Trigonal Ir2CuAl from first principles

Ir2CuAl was modelled from Ir2CoAl (P3m1; itself made from Co by substitution) by replacing Co by Cu.

How was it computed?
We optimised the atoms and lattice with plane-wave PBE in VASP, keeping the symmetry. For comparison we relaxed it with the machine-learned potential MACE-MPA-0.

Computing times, on virtual CPUs of a shared server
Method | k-points | One run
PBE (VASP) | 16×16×5 | 62 s on 1 CPU
SCAN (VASP) | 16×16×5 | 88 s on 6 CPUs
MACE-MPA-0 | n/a | under 1 s on 1 CPU
One run is the wall time to compute the 4-atom cell from scratch, at fixed geometry with those k-points, plus any analysis of its bands, orbitals and charges, which differs between methods.

The plasma energy is the unscreened one, from the bands' slopes on the Fermi surface, which was sampled on a fine grid of its own, and not on the k-mesh. It is not the plasmon's energy, which is shifted by transitions between bands. Among metals that have been measured, Drude fits to optical data mostly come within 10% of such values for simple and noble metals. They are up to about 40% lower for transition metals and their compounds, and lower still for strongly correlated ones. The mean over directions is a root mean square. Spin-orbit coupling can matter with Ir: in tests on metals with 5d elements, it lowered the plasma energy by 5% typically and 17% at most. The product ρλ of resistivity and mean free path follows from the Fermi surface alone, which was sampled on a fine grid of its own, and not on the k-mesh. It assumes one mean free path λ for all electrons, and gives neither ρ nor λ by itself. The smaller it is, the less resistivity a thin film's or wire's surfaces add. As a guide to real films it is rough: among metals that have been measured, fits to resistivity against thickness match it for some, and are larger for most, at times tenfold. The mean over directions is a harmonic one, and can be far from the value in any one direction: here the values in the basal plane and along c differ by a factor of up to 1.6. Spin-orbit coupling can matter with Ir: in tests on W and Pt, it raised ρλ by 10 to 25%.

Where are the atoms?
data_Ir2CuAl
_symmetry_space_group_name_H-M 'P3m1'
_symmetry_Int_Tables_number 156
_cell_length_a 2.759
_cell_length_b 2.759
_cell_length_c 8.482
_cell_angle_alpha 90
_cell_angle_beta 90
_cell_angle_gamma 120
loop_
_atom_site_label
_atom_site_fract_x
_atom_site_fract_y
_atom_site_fract_z
Al1 0.6667 0.3333 0.748
Cu1 0 0 0.5108
Ir1 0 0 0.9875
Ir2 0.3333 0.6667 0.2537

What is known of its stability?
At 0 K, MACE-MPA-0 finds no imaginary vibration in a supercell of 64 atoms.

What does the calculation predict?
Method | Formation energy (eV/atom) | Volume per atom (Å³) | Drude plasma energy (mean over directions), in eV | Resistivity times mean free path, ρλ (mean over directions), in 10⁻¹⁶ Ω m²
PBE | −0.117 | 13.98 | 4.55 | 10.25
MACE-MPA-0 | −0.137 | 13.80 | n/a | n/a

It has no band gap in PBE, and the states at the Fermi level are mainly Ir d.